Computed properties of Zr3TiAg2Cu2 (I4mm)

Zr3TiAg2Cu2 was derived from Hf2AgCu (P4mm) by replacing Hf by Ti, then replacing 75% of the Ti by Zr in an ordered pattern.

How was it computed?
We optimised the atoms and lattice with plane-wave r2SCAN in our DFT code, keeping the symmetry. For comparison we relaxed it with PBEsol (our DFT code), the machine-learned potential PET-OMat-S and BEEF-vdW (VASP).

Computing times, on virtual CPUs of a shared AMD EPYC server
Method | k-points | One run
r2SCAN (our DFT code) | 9×9×9 | 2.4 min on 1 CPU
PBEsol (our DFT code) | 9×9×9 | 91 s on 1 CPU
BEEF-vdW (VASP) | 9×9×9 | not given
r2SCAN (our DFT code, second run) | 9×9×9 | 98 s on 1 CPU
PET-OMat-S | n/a | under 1 s on 1 CPU
One run is the wall time to compute the 8-atom cell from scratch, at fixed geometry with those k-points, plus any analysis of its bands, orbitals and charges, which differs between methods.

BEEF-vdW is a GGA with nonlocal correlation for dispersion forces, fitted with surface chemistry in mind. The density of states is a broadened average over interpolated bands, and can be 20% or more from the value at the Fermi level itself.

Where are the atoms?
Tetragonal, I4mm (No. 107), with a = 4.706 Å, c = 12.935 Å
Cu 4b (0, 1/2, 0.2586)
Ag 2a (0, 0, 0.3710), 2a (0, 0, 0.8639)
Zr 4b (0, 1/2, 0.0022), 2a (0, 0, 0.1514)
Ti 2a (0, 0, 0.6472)

What is known of its stability?
At 0 K, r2SCAN finds no imaginary vibration at the zone centre. Its r2SCAN energy of mixing from Ti2AgCu and Zr2AgCu in the P4mm structure is +18 meV/atom.

What does the calculation predict?
Property | r2SCAN | PBEsol | PET-OMat-S | BEEF-vdW
Formation energy (eV/atom) | −0.086 | −0.105 | −0.100 | −0.071
Volume per atom (Å³) | 17.90 | 17.40 | 18.16 | 18.49
Bulk modulus (GPa) | n/a | 127 | 106 | n/a
Density of states within 0.4 eV of E_F (states/eV per atom) | 0.56 | 0.59 | n/a | 0.62
Shear modulus (GPa) | n/a | 51 | 43 | n/a
Debye temperature from elasticity (K) | n/a | 326 | 303 | n/a

It has no band gap in r2SCAN, and the states at the Fermi level are mainly Zr d and Ti d.